Relaxed structures: MnCoPt3Ni3

In MnCoPt3Ni3, every Pt atom was replaced by Fe or Pd. Each began in the structure of MnCoPt3Ni3, and the atoms and the lattice relaxed within its symmetry.

MnCoPd3Ni3 (P-4m2), spin-polarized, relaxed in PBE (VASP):
{"group": "P-4m2", "cell": {"a": 3.728, "c": 7.526}, "sites": [["Co", "1d", 0, 0, 0.5], ["Mn", "1a", 0, 0, 0], ["Ni", "1c", 0.5, 0.5, 0.5], ["Ni", "2g", 0, 0.5, 0.7298], ["Pd", "1b", 0.5, 0.5, 0], ["Pd", "2g", 0, 0.5, 0.2645]]}

MnCoFe3Ni3 (P-4m2), held on the lattice of MnCoPt3Ni3, spin-polarized, relaxed in PBE (VASP):
{"group": "P-4m2", "cell": {"a": 3.736, "c": 7.548}, "sites": [["Co", "1d", 0, 0, 0.5], ["Fe", "1b", 0.5, 0.5, 0], ["Fe", "2g", 0, 0.5, 0.2717], ["Mn", "1a", 0, 0, 0], ["Ni", "1c", 0.5, 0.5, 0.5], ["Ni", "2g", 0, 0.5, 0.7388]]}
